Relaxed structures: Sr2PdO3

Biaxial strain was applied to Sr2PdO3 in the (100) plane. Positive strain is tensile. The atoms and the rest of the lattice relaxed, so that the only stress is the imposed one.

Sr2PdO3 (Immm), relaxed in PBEsol (Quantum ESPRESSO):
{"group": "Immm", "cell": {"a": 3.505, "b": 3.982, "c": 12.698}, "sites": [["O", "2d", 0, 0.5, 0], ["O", "4i", 0, 0, 0.1608], ["Pd", "2a", 0, 0, 0], ["Sr", "4i", 0, 0, 0.3529]]}

Sr2PdO3 (Immm), -1.5% biaxial strain in the (100) plane, relaxed in PBE (VASP):
{"group": "Immm", "cell": {"a": 3.622, "b": 3.972, "c": 12.693}, "sites": [["O", "2d", 0, 0.5, 0], ["O", "4i", 0, 0, 0.1614], ["Pd", "2a", 0, 0, 0], ["Sr", "4i", 0, 0, 0.3531]]}

Sr2PdO3 (Immm), -1.5% biaxial strain in the (100) plane, relaxed in r2SCAN (VASP):
{"group": "Immm", "cell": {"a": 3.578, "b": 3.945, "c": 12.631}, "sites": [["O", "2d", 0, 0.5, 0], ["O", "4i", 0, 0, 0.1612], ["Pd", "2a", 0, 0, 0], ["Sr", "4i", 0, 0, 0.3531]]}

Sr2PdO3 (Immm), -0.75% biaxial strain in the (100) plane, relaxed in PBE (VASP):
{"group": "Immm", "cell": {"a": 3.603, "b": 4.003, "c": 12.79}, "sites": [["O", "2d", 0, 0.5, 0], ["O", "4i", 0, 0, 0.1609], ["Pd", "2a", 0, 0, 0], ["Sr", "4i", 0, 0, 0.353]]}

Sr2PdO3 (Immm), -0.75% biaxial strain in the (100) plane, relaxed in r2SCAN (VASP):
{"group": "Immm", "cell": {"a": 3.558, "b": 3.975, "c": 12.727}, "sites": [["O", "2d", 0, 0.5, 0], ["O", "4i", 0, 0, 0.1607], ["Pd", "2a", 0, 0, 0], ["Sr", "4i", 0, 0, 0.353]]}

Sr2PdO3 (Immm), +0.75% biaxial strain in the (100) plane, relaxed in PBE (VASP):
{"group": "Immm", "cell": {"a": 3.569, "b": 4.063, "c": 12.983}, "sites": [["O", "2d", 0, 0.5, 0], ["O", "4i", 0, 0, 0.1597], ["Pd", "2a", 0, 0, 0], ["Sr", "4i", 0, 0, 0.3531]]}

Sr2PdO3 (Immm), +0.75% biaxial strain in the (100) plane, relaxed in r2SCAN (VASP):
{"group": "Immm", "cell": {"a": 3.522, "b": 4.035, "c": 12.92}, "sites": [["O", "2d", 0, 0.5, 0], ["O", "4i", 0, 0, 0.1595], ["Pd", "2a", 0, 0, 0], ["Sr", "4i", 0, 0, 0.353]]}

Sr2PdO3 (Immm), +1.5% biaxial strain in the (100) plane, relaxed in PBE (VASP):
{"group": "Immm", "cell": {"a": 3.553, "b": 4.093, "c": 13.08}, "sites": [["O", "2d", 0, 0.5, 0], ["O", "4i", 0, 0, 0.1591], ["Pd", "2a", 0, 0, 0], ["Sr", "4i", 0, 0, 0.3533]]}

Sr2PdO3 (Immm), +1.5% biaxial strain in the (100) plane, relaxed in PBEsol (Quantum ESPRESSO):
{"group": "Immm", "cell": {"a": 3.471, "b": 4.04, "c": 12.888}, "sites": [["O", "2d", 0, 0.5, 0], ["O", "4i", 0, 0, 0.1596], ["Pd", "2a", 0, 0, 0], ["Sr", "4i", 0, 0, 0.353]]}

Sr2PdO3 (Immm), +1.5% biaxial strain in the (100) plane, relaxed in r2SCAN (VASP):
{"group": "Immm", "cell": {"a": 3.506, "b": 4.065, "c": 13.016}, "sites": [["O", "2d", 0, 0.5, 0], ["O", "4i", 0, 0, 0.1589], ["Pd", "2a", 0, 0, 0], ["Sr", "4i", 0, 0, 0.3531]]}

Sr2PdO3 (Immm), +1.5% biaxial strain in the (100) plane, other dimensions held, relaxed in PBE (VASP):
{"group": "Immm", "cell": {"a": 3.585, "b": 4.093, "c": 13.08}, "sites": [["O", "2d", 0, 0.5, 0], ["O", "4i", 0, 0, 0.1591], ["Pd", "2a", 0, 0, 0], ["Sr", "4i", 0, 0, 0.3534]]}

Sr2PdO3 (Immm), +1.5% biaxial strain in the (100) plane, other dimensions held, relaxed in r2SCAN (VASP):
{"group": "Immm", "cell": {"a": 3.54, "b": 4.065, "c": 13.016}, "sites": [["O", "2d", 0, 0.5, 0], ["O", "4i", 0, 0, 0.1589], ["Pd", "2a", 0, 0, 0], ["Sr", "4i", 0, 0, 0.3533]]}
